Sb2AsNF (C2/m)

Sb2AsNF was built from Sb2AsPF (C2/m; itself made from Sb2AsS2 by substitution) by replacing P by N.

PBE: plane-wave DFT (VASP), gave the structure
PET-MAD-S 1.6: machine-learned potential, relaxed for itself
r2SCAN: meta-GGA DFT (VASP), at the PBE geometry

Computing times, on virtual CPUs of a shared server
Method | k-points | One run
PBE (VASP) | 8×8×3 | 4 min on 2 CPUs
r2SCAN (VASP) | 8×8×3 | 5.7 min on 6 CPUs
PET-MAD-S 1.6 | n/a | under 1 s on 1 CPU
One run is the wall time to compute the 10-atom cell from scratch, at fixed geometry with those k-points, plus any analysis of its bands, orbitals and charges, which differs between methods.

data_Sb2AsNF
_symmetry_space_group_name_H-M 'C2/m'
_symmetry_Int_Tables_number 12
_cell_length_a 11.163
_cell_length_b 3.699
_cell_length_c 11.714
_cell_angle_alpha 90
_cell_angle_beta 115.32
_cell_angle_gamma 90
loop_
_atom_site_label
_atom_site_fract_x
_atom_site_fract_y
_atom_site_fract_z
F1 0.4187 0 0.2598
N1 0.6966 0 0.0545
As1 0.1133 0 0.5038
Sb1 0.2697 0 0.3166
Sb2 0.8816 0 0.0502

Band gap (eV): PBE gives 0.19, r2SCAN gives 0.45
Formation energy (eV/atom): PBE gives −0.316, PET-MAD-S 1.6 gives −0.354
Volume per atom (Å³): PBE gives 21.86, PET-MAD-S 1.6 gives 21.12
Bulk modulus (GPa): PET-MAD-S 1.6 gives 23

The PBE gap is so narrow that the bands may be crossed or inverted. Local-orbital revPBE+D3(BJ) in the program CP2K disagrees on the volume per atom, giving 18.94 Å³.

At 0 K, PET-MAD-S 1.6 finds no imaginary vibration in a supercell of 40 atoms.